Relaxed structures: Mg2Ni3Si

A uniaxial stress strained Mg2Ni3Si along [0001]. Positive strain is tensile. The atoms and the rest of the lattice relaxed, so that the only stress is the imposed one.

Mg2Ni3Si (R-3m), relaxed in r2SCAN (VASP):
{"group": "R-3m", "cell": {"a": 4.946, "c": 10.964}, "sites": [["Mg", "6c", 0, 0, 0.3745], ["Ni", "9d", 0, 0.5, 0.5], ["Si", "3a", 0, 0, 0]]}

Mg2Ni3Si (R-3m), relaxed in PBEsol (VASP):
{"group": "R-3m", "cell": {"a": 4.941, "c": 10.961}, "sites": [["Mg", "6c", 0, 0, 0.3746], ["Ni", "9d", 0, 0.5, 0.5], ["Si", "3a", 0, 0, 0]]}

Mg2Ni3Si (R-3m), relaxed in TM (VASP):
{"group": "R-3m", "cell": {"a": 4.923, "c": 10.984}, "sites": [["Mg", "6c", 0, 0, 0.3749], ["Ni", "9d", 0, 0.5, 0.5], ["Si", "3a", 0, 0, 0]]}

Mg2Ni3Si (R-3m), -1% uniaxial strain along [0001], relaxed in r2SCAN (VASP):
{"group": "R-3m", "cell": {"a": 4.959, "c": 10.855}, "sites": [["Mg", "6c", 0, 0, 0.3742], ["Ni", "9d", 0, 0.5, 0.5], ["Si", "3a", 0, 0, 0]]}

Mg2Ni3Si (R-3m), -1% uniaxial strain along [0001], relaxed in PBEsol (VASP):
{"group": "R-3m", "cell": {"a": 4.954, "c": 10.851}, "sites": [["Mg", "6c", 0, 0, 0.3743], ["Ni", "9d", 0, 0.5, 0.5], ["Si", "3a", 0, 0, 0]]}

Mg2Ni3Si (R-3m), -1% uniaxial strain along [0001], relaxed in TM (VASP):
{"group": "R-3m", "cell": {"a": 4.935, "c": 10.875}, "sites": [["Mg", "6c", 0, 0, 0.3746], ["Ni", "9d", 0, 0.5, 0.5], ["Si", "3a", 0, 0, 0]]}

Mg2Ni3Si (R-3m), -2% uniaxial strain along [0001], relaxed in r2SCAN (VASP):
{"group": "R-3m", "cell": {"a": 4.972, "c": 10.745}, "sites": [["Mg", "6c", 0, 0, 0.3739], ["Ni", "9d", 0, 0.5, 0.5], ["Si", "3a", 0, 0, 0]]}

Mg2Ni3Si (R-3m), -2% uniaxial strain along [0001], relaxed in PBEsol (VASP):
{"group": "R-3m", "cell": {"a": 4.967, "c": 10.742}, "sites": [["Mg", "6c", 0, 0, 0.3741], ["Ni", "9d", 0, 0.5, 0.5], ["Si", "3a", 0, 0, 0]]}

Mg2Ni3Si (R-3m), -2% uniaxial strain along [0001], relaxed in TM (VASP):
{"group": "R-3m", "cell": {"a": 4.949, "c": 10.765}, "sites": [["Mg", "6c", 0, 0, 0.3744], ["Ni", "9d", 0, 0.5, 0.5], ["Si", "3a", 0, 0, 0]]}

Mg2Ni3Si (R-3m), -3% uniaxial strain along [0001], relaxed in r2SCAN (VASP):
{"group": "R-3m", "cell": {"a": 4.986, "c": 10.636}, "sites": [["Mg", "6c", 0, 0, 0.3737], ["Ni", "9d", 0, 0.5, 0.5], ["Si", "3a", 0, 0, 0]]}

Mg2Ni3Si (R-3m), -3% uniaxial strain along [0001], relaxed in PBEsol (VASP):
{"group": "R-3m", "cell": {"a": 4.981, "c": 10.632}, "sites": [["Mg", "6c", 0, 0, 0.3738], ["Ni", "9d", 0, 0.5, 0.5], ["Si", "3a", 0, 0, 0]]}

Mg2Ni3Si (R-3m), -3% uniaxial strain along [0001], relaxed in TM (VASP):
{"group": "R-3m", "cell": {"a": 4.963, "c": 10.655}, "sites": [["Mg", "6c", 0, 0, 0.3742], ["Ni", "9d", 0, 0.5, 0.5], ["Si", "3a", 0, 0, 0]]}

Mg2Ni3Si (R-3m), -3% uniaxial strain along [0001], other dimensions held, relaxed in r2SCAN (VASP):
{"group": "R-3m", "cell": {"a": 4.946, "c": 10.636}, "sites": [["Mg", "6c", 0, 0, 0.374], ["Ni", "9d", 0, 0.5, 0.5], ["Si", "3a", 0, 0, 0]]}

Mg2Ni3Si (R-3m), -3% uniaxial strain along [0001], other dimensions held, relaxed in PBEsol (VASP):
{"group": "R-3m", "cell": {"a": 4.941, "c": 10.632}, "sites": [["Mg", "6c", 0, 0, 0.3741], ["Ni", "9d", 0, 0.5, 0.5], ["Si", "3a", 0, 0, 0]]}

Mg2Ni3Si (R-3m), -3% uniaxial strain along [0001], other dimensions held, relaxed in TM (VASP):
{"group": "R-3m", "cell": {"a": 4.924, "c": 10.655}, "sites": [["Mg", "6c", 0, 0, 0.3745], ["Ni", "9d", 0, 0.5, 0.5], ["Si", "3a", 0, 0, 0]]}
